Relaxed structures: MnGeCl6

Sheets with different numbers of (0001) layers were taken from layered MnGeCl6, stacked as in the bulk. Indices refer to the conventional cell of the ordered crystal (R3). Each sheet stands free in vacuum, and its atoms and in-plane lattice relaxed.

A sheet of MnGeCl6 (R3), 1 layer, spin-polarized, relaxed in rev-vdW-DF2 (VASP):
8
Lattice="6.1725 0 0 -3.0863 5.3456 0 0 0 15.7163" pbc="T T F"
Cl -0.991 1.951 6.496
Cl 1.892 3.512 6.496
Cl -0.901 5.228 6.496
Mn 3.086 1.782 7.856
Ge 0 3.564 7.856
Cl 0.991 1.951 9.216
Cl -1.892 3.512 9.216
Cl 0.901 5.228 9.216

A sheet of MnGeCl6 (R3), 2 layers, spin-polarized, relaxed in rev-vdW-DF2 (VASP):
16
Lattice="6.1658 0 0 -3.0829 5.3397 0 0 0 21.4462" pbc="T T F"
Cl -0.987 1.943 6.468
Cl 1.893 3.514 6.468
Cl -0.907 5.223 6.468
Mn 3.083 1.78 7.826
Ge 0 3.56 7.827
Cl 0.992 1.947 9.19
Cl -1.893 3.507 9.19
Cl 0.901 5.225 9.19
Cl -0.923 1.654 12.257
Cl 2.112 3.713 12.257
Cl -1.189 5.313 12.257
Ge 0 0 13.622
Mn 0 3.56 13.59
Cl 0.892 1.671 14.976
Cl -2.081 3.731 14.976
Cl 1.189 5.277 14.976
